Crystal record: SnSiAs2 (I-42d)

SnSiAs2 was derived from CdSiAs2 (I-42d) by replacing Cd by Sn.

Structure relaxed by r2SCAN in the program VASP. Relaxed separately: PBEsol (GPAW), MS1 (VASP) and LAK (VASP).

Computing times, on virtual CPUs of a shared Intel Xeon server
Method | k-points | One run
r2SCAN (VASP) | 8×8×8 | not given
PBEsol (GPAW) | 8×8×8 | 3.1 min on 2 CPUs
MS1 (VASP) | 8×8×8 | not given
LAK (VASP) | 8×8×8 | not given
HSE06 (VASP) | 8×8×8 | not given
One run is the wall time to compute the 8-atom cell from scratch, at fixed geometry with those k-points, plus any analysis of its bands, orbitals and charges, which differs between methods. HSE06 (VASP) takes its exact exchange from every second k-point along each axis.

The cell's proportions changed by 62% as it relaxed. A machine-learned potential finds that this structure, once disturbed, distorts and gains at least 83 meV per atom. MS1 is a meta-GGA “made simple”, with one fitted parameter. The density of states is a broadened average over interpolated bands, and can be 20% or more from the value at the Fermi level itself.

The crystal is tetragonal (I-42d). Its primitive cell in extended XYZ format, in Å:
8
Lattice="-3.399 3.399 4.2132 3.399 -3.399 4.2132 3.399 3.399 -4.2132" pbc="T T T"
Si 3.399 0 2.107
Si 0 0 4.213
As 1.699 1.257 3.16
As 4.655 1.699 1.053
As 1.699 2.142 -1.053
As -1.257 1.699 5.267
Sn 0 3.399 2.107
Sn 0 0 0

Formation energy (eV/atom): r2SCAN gives 0.104, PBEsol gives 0.096, MS1 gives 0.151, LAK gives 0.177
Volume per atom (Å³): r2SCAN gives 24.34, PBEsol gives 23.16, MS1 gives 24.03, LAK gives 26.76
Density of states at E_F (states/eV per atom): r2SCAN gives 0.09, PBEsol gives 0.14, MS1 gives 0.09, LAK gives 0.14

It has no band gap in r2SCAN. It has none in HSE06 either. The machine-learned potential SevenNet-l3i5 has no result, as it relaxes the crystal to another structure.

At 0 K, local-orbital vdW-DF-cx in the program SIESTA finds no imaginary vibration at the zone centre. In r2SCAN it is unstable against its elements.